Crystal record: K2TaPO6 (Fm-3m)

This crystal was modelled from Li2TaNbO6 (Fm-3m; itself made from K2TaNbO6 by substitution) by replacing Li by K, then replacing Nb by P.

Method
The geometry is from PBEsol (VASP, 520 eV cutoff) under symmetry constraints. Single-point runs followed with the hybrid HSE06 (VASP) and r2SCAN (GPAW). Values from the machine-learned potential PET-OMAD-S follow a separate relaxation.

Computing times, on virtual CPUs of a shared server
Method | k-points | One run
PBEsol (VASP) | 5×5×5 | not given
r2SCAN (GPAW) | 5×5×5 | 3.7 min on 2 CPUs
HSE06 (VASP) | 3×3×3 | not given
PET-OMAD-S | n/a | under 1 s on 1 CPU
One run is the wall time to compute the 10-atom cell from scratch, at fixed geometry with those k-points, plus any analysis of its bands, orbitals and charges, which differs between methods.

The formation energy's elemental references include orthorhombic P. A static permittivity above about 25 can be sensitive to the pseudopotential for Ta. Programs then differ by 10 to 40%, and two that agree can share an error.

Structure
data_K2TaPO6
_symmetry_space_group_name_H-M 'Fm-3m'
_symmetry_Int_Tables_number 225
_cell_length_a 7.488
_cell_length_b 7.488
_cell_length_c 7.488
_cell_angle_alpha 90
_cell_angle_beta 90
_cell_angle_gamma 90
loop_
_atom_site_label
_atom_site_fract_x
_atom_site_fract_y
_atom_site_fract_z
K1 0.25 0.25 0.25
O1 0 0 0.2326
P1 0 0 0
Ta1 0 0 0.5

Ta has 6 O at 2.00 Å; P has 6 O at 1.74 Å.

Properties
Property | Method and value
Band gap (eV) | PBEsol gives 2.84, HSE06 gives 4.38, r2SCAN gives 3.33
Formation energy (eV/atom) | PBEsol gives −2.280
Volume per atom (Å³) | PBEsol gives 10.49, PET-OMAD-S gives 10.48
Mean static permittivity | PBEsol gives 36.1
Bulk modulus (GPa) | PBEsol gives 220, PET-OMAD-S gives 213
Harmonic-mean electron mass (m_e) | PBEsol gives 0.709

In PBEsol the gap is direct; the valence edge is mainly O p; the conduction edge is mainly Ta d.

Stability
At 0 K, PBEsol finds no imaginary vibration at the zone centre.